Relaxed structures: PtCuAl

Hydrostatic pressure was applied to PtCuAl. The atoms and the lattice relaxed at each pressure.

PtCuAl (Imma), unstable to distortion according to a learned potential, relaxed in r2SCAN (VASP):
{"group": "Imma", "cell": {"a": 4.707, "b": 5.204, "c": 6.562}, "sites": [["Al", "4b", 0, 0, 0.5], ["Cu", "4d", 0.25, 0.25, 0.75], ["Pt", "4e", 0, 0.25, 0.1234]]}

PtCuAl (Imma), at 2.5 GPa, relaxed in r2SCAN (VASP):
{"group": "Imma", "cell": {"a": 4.691, "b": 5.169, "c": 6.539}, "sites": [["Al", "4b", 0, 0, 0.5], ["Cu", "4d", 0.25, 0.25, 0.75], ["Pt", "4e", 0, 0.25, 0.1234]]}

PtCuAl (Imma), at 2.5 GPa, relaxed in PBEsol (VASP):
{"group": "Imma", "cell": {"a": 4.68, "b": 5.174, "c": 6.498}, "sites": [["Al", "4b", 0, 0, 0.5], ["Cu", "4d", 0.25, 0.25, 0.75], ["Pt", "4e", 0, 0.25, 0.1227]]}

PtCuAl (Imma), at 5 GPa, relaxed in r2SCAN (VASP):
{"group": "Imma", "cell": {"a": 4.675, "b": 5.138, "c": 6.517}, "sites": [["Al", "4b", 0, 0, 0.5], ["Cu", "4d", 0.25, 0.25, 0.75], ["Pt", "4e", 0, 0.25, 0.1235]]}

PtCuAl (Imma), at 5 GPa, relaxed in PBEsol (VASP):
{"group": "Imma", "cell": {"a": 4.664, "b": 5.141, "c": 6.478}, "sites": [["Al", "4b", 0, 0, 0.5], ["Cu", "4d", 0.25, 0.25, 0.75], ["Pt", "4e", 0, 0.25, 0.1228]]}

PtCuAl (Imma), at 10 GPa, relaxed in r2SCAN (VASP):
{"group": "Imma", "cell": {"a": 4.647, "b": 5.082, "c": 6.477}, "sites": [["Al", "4b", 0, 0, 0.5], ["Cu", "4d", 0.25, 0.25, 0.75], ["Pt", "4e", 0, 0.25, 0.1235]]}

PtCuAl (Imma), at 10 GPa, relaxed in PBEsol (VASP):
{"group": "Imma", "cell": {"a": 4.636, "b": 5.082, "c": 6.441}, "sites": [["Al", "4b", 0, 0, 0.5], ["Cu", "4d", 0.25, 0.25, 0.75], ["Pt", "4e", 0, 0.25, 0.1229]]}
